Lu2Mn17C3 (R-3m)

The starting structure is that of Lu2Fe17C3 (R-3m), with Fe replaced by Mn.

Method
VASP relaxed the atoms and the lattice in PBE, with PBE PAW potentials (C, Mn_pv, Lu_3), a 520 eV cutoff, Gaussian smearing of 0.1 eV and 4×4×4 k-points along the computed cell's own vectors. The spins are collinear and spin–orbit coupling is left out, so no moment has an orbital part. An atom's moment is the part within a sphere round it, so the atoms' moments needn't add up to the cell's. In a test, such moments on V to Ni lay typically 0.2 to 0.4 μB from measured ordered moments. In a test, a search of spin orders like the one below ended with antiparallel spins for three in four known antiferromagnets, and with parallel ones for seven in eight ferromagnets.

Computing times, on virtual CPUs of a shared Intel Xeon server
Method | k-points | Work | Runs | Total CPU time
PBE (VASP) | 4×4×4 | 1 cell of 22 atoms, relaxed | 8 | 24 h
A total includes any relaxation, mostly from another method's geometry, and further runs for band edges, spin states, other properties or references, whose cells and meshes can differ.

The PBE formation energy is against the pure elements, each relaxed by the same method, and has no fitted corrections. In a test on known compounds, such values lay typically 0.05 eV per atom from measured enthalpies, and over 0.18 in one case of ten. It doesn't show whether the crystal is stable against other compounds.

Results
Net spin moment of the 22-atom cell: PBE gives 3.95 μB
Formation energy: PBE gives −0.110 eV/atom
Volume: PBE gives 11.82 Å³ per atom

In PBE the state given has antiparallel spins that don't cancel, and no gap or one of under 0.1 eV. Its spins started with sizes of 4 μB on some of the Mn. The crystal was first relaxed from a start with parallel spins, and two other patterns of signs were then tried at that geometry. The lower lay 6 meV per atom of Mn below the first state, so it was relaxed in its turn and is the one given. The first had antiparallel spins that don't cancel, with a net moment of 8.08 μB for this cell. So small a difference leaves the true order open. The relaxation kept the symmetry of the atoms and their starting spins. Any distortions of under 0.02 Å were then averaged out.

Structure
The crystal is trigonal (R-3m). Its 22-atom cell in JSON:
{"lattice_angstrom": [[4.2468, 2.4519, 4.162], [-4.2468, 2.4519, 4.162], [0.0, -4.9037, 4.162]], "species": ["C", "C", "C", "Mn", "Mn", "Mn", "Mn", "Mn", "Mn", "Mn", "Mn", "Mn", "Mn", "Mn", "Mn", "Mn", "Mn", "Mn", "Mn", "Mn", "Lu", "Lu"], "fractional": [[0.5, 0.0, 0.5], [0.0, 0.5, 0.5], [0.5, 0.5, 0.0], [0.0943, 0.0943, 0.0943], [0.9057, 0.9057, 0.9057], [0.2793, 0.0, 0.7207], [0.0, 0.7207, 0.2793], [0.7207, 0.2793, 0.0], [0.7207, 0.0, 0.2793], [0.0, 0.2793, 0.7207], [0.2793, 0.7207, 0.0], [0.6598, 0.6598, 0.1357], [0.6598, 0.1357, 0.6598], [0.1357, 0.6598, 0.6598], [0.8643, 0.3402, 0.3402], [0.3402, 0.8643, 0.3402], [0.3402, 0.3402, 0.8643], [0.0, 0.5, 0.0], [0.5, 0.0, 0.0], [0.0, 0.0, 0.5], [0.3501, 0.3501, 0.3501], [0.6499, 0.6499, 0.6499]]}

Spin moments in μB, in the same order of atoms:
PBE: −0.07 −0.07 −0.07 −1.58 −1.55 0.22 0.22 0.22 0.22 0.22 0.22 1.73 1.73 1.73 1.73 1.73 1.73 −1.43 −1.43 −1.43 −0.05 −0.05